Relaxed structures: Fe2P2N3Br3

In Fe2P2N3Br3, every P atom was replaced by As or Sb. Each began in the structure of Fe2P2N3Br3, and the atoms and the lattice relaxed within its symmetry.

Fe2As2N3Br3 (P1), held on the lattice of Fe2P2N3Br3, spin-polarized, relaxed in rVV10:
10
Lattice="2.7619 -4.7019 -0.2032 2.7621 4.702 -0.2033 -2.2611 -0.0001 8.0447" pbc="T T T"
As 2.627 4.372 0.781
N 0.851 -1.871 1.357
N 3.719 -0.344 1.434
N 0.819 1.185 1.529
Fe 2.707 -1.893 1.595
Fe 2.71 1.234 1.608
Br 2.484 2.115 3.941
Br 2.446 -1.176 5.059
As 3.071 0.808 6.218
Br -0.097 0.273 6.421
